Relaxed structures: Pb2ZrTiO6

The crystal structure of Pb2ZrTiO6 was changed from Pmm2 to P4mm, R3m or Pm. The composition was held, and the atoms and the lattice relaxed within each structure's symmetry.

Pb2ZrTiO6 (P4mm), relaxed in PBEsol (Quantum ESPRESSO):
{"group": "P4mm", "cell": {"a": 5.629, "c": 4.274}, "sites": [["O", "1a", 0, 0, 0.1314], ["O", "1b", 0.5, 0.5, 0.0908], ["O", "4d", 0.2417, 0.2417, 0.6337], ["Pb", "2c", 0, 0.5, 0.9933], ["Ti", "1a", 0, 0, 0.5416], ["Zr", "1b", 0.5, 0.5, 0.5537]]}

Pb2ZrTiO6 (R3m), relaxed in PBEsol (Quantum ESPRESSO):
{"group": "R3m", "cell": {"a": 5.706, "c": 14.17}, "sites": [["O", "9b", 0.0006, 0.5003, 0.7558], ["O", "9b", 0.0204, 0.5102, 0.2506], ["Pb", "3a", 0, 0, 0.2203], ["Pb", "3a", 0, 0, 0.718], ["Ti", "3a", 0, 0, 0.4873], ["Zr", "3a", 0, 0, 0.9874]]}
